Magnetic moments of La2V2O7 (I41/a)

The starting structure is that of Nd2Mo2O7 (I41/a), with Mo replaced by V, and Nd replaced by La.

VASP relaxed the atoms and the lattice in PBE+U, with PBE PAW potentials (O, V_pv, La), a 520 eV cutoff, Gaussian smearing of 0.05 eV, U = 3.25 eV on V d and 4×4×4 k-points along the computed cell's own vectors. r2SCAN was run once at that geometry, with no U, from the same starting spins. The spins are collinear and spin–orbit coupling is left out, so no moment has an orbital part. An atom's moment is the part within a sphere round it, so the atoms' moments needn't add up to the cell's. In a test, such moments on V to Ni lay typically 0.2 to 0.4 μB from measured ordered moments. In a test, a search of spin orders like the one below ended with antiparallel spins for three in four known antiferromagnets, and with parallel ones for seven in eight ferromagnets.

Computing times, on virtual CPUs of a shared server
Method | k-points | Work | Runs | Total CPU time
PBE+U (VASP) | 4×4×4 | 1 cell of 22 atoms, relaxed | 5 | 5.8 h
r2SCAN (VASP) | 4×4×4 | 1 cell of 22 atoms, fixed geometry | 1 | 2 h
A total includes any relaxation, mostly from another method's geometry, and further runs for band edges, spin states, other properties or references, whose cells and meshes can differ.

The PBE+U formation energy is against the pure elements, each relaxed by the same method but with no U on V. It includes the fitted corrections of Wang et al. (2021) that the Materials Project uses: −0.687 eV for each O and −1.700 eV for each V. In a test on known compounds, such values lay typically 0.05 eV per atom from measured enthalpies, and over 0.18 in one case of ten. It doesn't show whether the crystal is stable against other compounds.

The crystal is tetragonal, I41/a (No. 88, origin choice 1), with a = 7.396 Å, c = 10.418 Å. These and the sites are of the conventional cell, and the computed one has 22 atoms.

Element | Site | Position | Spin moment in PBE+U (μB) | Spin moment in r2SCAN (μB)
O | 16f | 0.1954, 0.1998, 0.0043 | −0.03 | −0.04
O | 8e | 0, 0, 0.2012 | −0.02 | −0.01
O | 4b | 0, 0, 1/2 | 0.00 | 0.00
V | 8c | 0, 1/4, 0.1250 | 1.05 | 1.04
La | 8d | 1/4, 0, 0.3750 | 0.00 | 0.00

Net spin moment of the 22-atom cell: PBE+U gives 4.00 μB, r2SCAN gives 4.00 μB
Formation energy: PBE+U gives −3.172 eV/atom
Volume: PBE+U gives 12.95 Å³ per atom

In PBE+U the state given has parallel spins, and a gap at the computed k-points. Its spins started with sizes of 3 μB on V. The crystal was first relaxed from a start with parallel spins, and two other patterns of signs were then tried at that geometry. The first state is the one given. The nearest other had antiparallel spins that don't cancel, with a net moment of 2.00 μB for this cell, and lay 8 meV per atom of V above it. So small a difference leaves the true order open. The relaxation kept the symmetry of the atoms and their starting spins. Any distortions of under 0.02 Å were then averaged out.